Orthorhombic Na6AsPO8 from first principles

This crystal was derived from Li3PO4 (Pnma) by replacing Li by Na, then replacing 50% of the P by As in an ordered pattern.

Method
Structure relaxed by r2SCAN in our DFT code. Also run on that structure: the hybrid HSE06@PBE (GPAW). Relaxed separately: PBEsol (our DFT code).

Computing times, on virtual CPUs of a shared Intel Xeon (Granite Rapids) server
Method | k-points | One run
r2SCAN (our DFT code) | 2×4×4 | 3.9 min on 2 CPUs
r2SCAN (VASP) | 2×4×4 | not given
PBEsol (our DFT code) | 2×4×4 | 5 min on 1 CPU
r2SCAN+D3(BJ)-ATM (our DFT code) | 2×4×4 | 1.7 min on 2 CPUs
HSE06@PBE (GPAW) | 1×2×2 | not given
One run is the wall time to compute the 32-atom cell from scratch, at fixed geometry with those k-points, plus any analysis of its bands, orbitals and charges, which differs between methods.

The formation energy's elemental references include orthorhombic P.

Structure
Orthorhombic, Pmc21 (No. 26), with a = 6.939 Å, b = 5.494 Å, c = 11.960 Å
Na 4c (0.254, 0.036, 0.8392), 4c (0.261, 0.466, 0.1633), 2b (1/2, 0.030, 0.0697), 2a (0, 0.527, 0.4235)
O 2b (1/2, 0.176, 0.4085), 4c (0.201, 0.053, 0.1570), 2a (0, 0.645, 0.0943), 4c (0.317, 0.551, 0.3481), 2a (0, 0.048, 0.9562), 2b (1/2, 0.451, 0.0322)
As 2a (0, 0.047, 0.5907)
P 2b (1/2, 0.458, 0.4097)

Na has 4 O at 2.22 to 2.38 Å; As has 4 O at 1.69 to 1.70 Å; P has 4 O at 1.55 Å.

Stability
At 0 K, the machine-learned potential MACE-MPA-0+D3(BJ) finds no imaginary vibration in a supercell of 64 atoms.

Properties
Method | Band gap (eV) | Formation energy (eV/atom) | Volume per atom (Å³) | Harmonic-mean electron mass (m_e)
r2SCAN | 4.06 | −2.107 | 14.25 | 0.505
HSE06@PBE | 5.26 | n/a | n/a | n/a
PBEsol | 3.40 | −1.971 | 14.42 | 0.501

In r2SCAN the gap is direct; the valence edge is mainly O p; the conduction edge is mainly Na s and O s.